Relaxed structures: ScSbSe2Te

In a sheet of ScSbSe2Te, every Sc atom was replaced by In or Bi. Each began in the structure of ScSbSe2Te, and the atoms and the in-plane lattice relaxed within its symmetry.

A sheet of ScSbSe2Te, relaxed in PBEsol (GPAW):
5
Lattice="3.9937 0 0 -1.9968 3.4586 0 0 0 19.8003" pbc="T T F"
Te 0 0 6.584
Sb 0 2.306 8.364
Se 1.997 1.153 10.269
Sc 0 0 11.963
Se 0 2.306 13.199
